Relaxed structures: Ta2AsP

Films of Ta2AsP with (11-20) faces were cut to different thicknesses. Each has the bulk's composition, and bare surfaces. The in-plane lattice was held at the bulk's, and all atoms relaxed.

Ta2AsP (P-6m2), relaxed in PBE (VASP):
{"group": "P-6m2", "cell": {"a": 3.366, "c": 6.832}, "sites": [["As", "1a", 0, 0, 0], ["P", "1b", 0, 0, 0.5], ["Ta", "2i", "2/3", "1/3", 0.2607]]}

The (11-20) surface of Ta2AsP (P-6m2), 5.0 Å film, relaxed in PBE (VASP):
12
Lattice="6.8317 0 0 0 5.8294 0 0 0 16.3656" pbc="T T F"
As 0 2.841 6.101
P 3.416 2.878 6.266
Ta 1.755 4.657 6.871
Ta 5.076 4.657 6.871
P 3.416 0.185 8.183
As 0 0.269 8.183
Ta 1.845 2.228 8.183
Ta 4.987 2.228 8.183
Ta 1.755 4.657 9.495
Ta 5.076 4.657 9.495
P 3.416 2.878 10.099
As 0 2.841 10.265

The (11-20) surface of Ta2AsP (P-6m2), 6.7 Å film, relaxed in PBE (VASP):
16
Lattice="6.8317 0 0 0 5.8294 0 0 0 18.0483" pbc="T T F"
As 0 2.848 6.156
P 3.416 2.94 6.305
Ta 1.739 4.629 6.949
Ta 5.092 4.629 6.949
Ta 1.806 2.06 8.128
Ta 5.025 2.06 8.128
P 3.416 0.111 8.174
As 0 0.153 8.232
As 0 3.068 9.817
P 3.416 3.026 9.875
Ta 1.806 4.975 9.921
Ta 5.025 4.975 9.921
Ta 1.739 1.714 11.099
Ta 5.092 1.714 11.099
P 3.416 0.025 11.744
As 0 5.763 11.892

The (11-20) surface of Ta2AsP (P-6m2), 8.4 Å film, relaxed in PBE (VASP):
20
Lattice="6.8317 0 0 0 5.8294 0 0 0 19.7311" pbc="T T F"
As 0 2.811 6.143
P 3.416 2.853 6.327
Ta 1.759 4.588 6.906
Ta 5.072 4.588 6.906
P 3.416 0.134 8.142
As 0 0.134 8.175
Ta 1.784 2.082 8.163
Ta 5.048 2.082 8.163
As 0 3.009 9.866
P 3.416 2.966 9.866
Ta 1.808 4.943 9.866
Ta 5.024 4.943 9.866
As 0 0.134 11.556
P 3.416 0.134 11.589
Ta 1.784 2.082 11.569
Ta 5.048 2.082 11.569
Ta 1.759 4.588 12.825
Ta 5.072 4.588 12.825
P 3.416 2.853 13.404
As 0 2.811 13.589

The (11-20) surface of Ta2AsP (P-6m2), 10.1 Å film, relaxed in PBE (VASP):
24
Lattice="6.8317 0 0 0 5.8294 0 0 0 21.4139" pbc="T T F"
As 0 2.783 6.154
P 3.416 2.842 6.331
Ta 1.752 4.571 6.891
Ta 5.08 4.571 6.891
P 3.416 0.105 8.143
As 0 0.136 8.156
Ta 1.797 2.069 8.172
Ta 5.035 2.069 8.172
As 0 2.987 9.877
P 3.416 2.988 9.899
Ta 1.783 4.928 9.86
Ta 5.048 4.928 9.86
As 0 0.072 11.537
P 3.416 0.073 11.515
Ta 1.783 2.013 11.554
Ta 5.048 2.013 11.554
Ta 1.797 4.983 13.242
Ta 5.035 4.983 13.242
P 3.416 3.02 13.271
As 0 3.051 13.257
Ta 1.752 1.656 14.523
Ta 5.08 1.656 14.523
P 3.416 5.757 15.083
As 0 5.698 15.259
